Computed properties of SrMgPd2Zn2 (P-3m1)

This crystal was modelled from SrMgAu2Zn2 (P-3m1) by replacing Au by Pd.

The geometry is from r2SCAN (our DFT code, 500 eV cutoff) under symmetry constraints. Values from the hybrid HSE06 (our DFT code), PBEsol (our DFT code) and the machine-learned potential PET-OMat-S follow a separate relaxation.

Computing times, on virtual CPUs of a shared AMD EPYC server
Method | k-points | One run
r2SCAN (our DFT code) | 10×10×6 | 51 s on 1 CPU
PBEsol (our DFT code) | 10×10×6 | 40 s on 1 CPU
r2SCAN+SOC (our DFT code) | 10×10×6 | 98 s on 2 CPUs
OFR2 (VASP) | 10×10×6 | not given
HSE06 (our DFT code) | 8×8×5 | 55 s on 6 CPUs
HISS (our DFT code) | 8×8×5 | 64 s on 6 CPUs
PET-OMat-S | n/a | under 1 s on 1 CPU
One run is the wall time to compute the 6-atom cell from scratch, at fixed geometry with those k-points, plus any analysis of its bands, orbitals and charges, which differs between methods.

HSE06 tends to make a metal's bands too wide and its moments too large, so a GGA is often nearer to measurement. The density of states is a broadened average over interpolated bands, and can be 20% or more from the value at the Fermi level itself.

The crystal is trigonal, P-3m1 (No. 164), with a = 4.405 Å, c = 7.194 Å. Its sites are Mg 1b (0, 0, 1/2); Zn 2d (2/3, 1/3, 0.313); Sr 1a (0, 0, 0); Pd 2d (1/3, 2/3, 0.322).

At 0 K, r2SCAN finds no imaginary vibration at the zone centre.

Property | r2SCAN | HSE06 | PBEsol | PET-OMat-S
Formation energy (eV/atom) | −0.553 | −0.612 | −0.509 | −0.546
Volume per atom (Å³) | 20.15 | 20.70 | 19.65 | 20.66
Bulk modulus (GPa) | n/a | 57 | 66 | 54
Density of states at E_F (states/eV per atom) | 0.40 | 0.36 | 0.41 | n/a
Highest phonon at Γ (cm⁻¹) | 241 | 238 | 244 | 226

It has no band gap in r2SCAN. It has none in HSE06 or HISS either.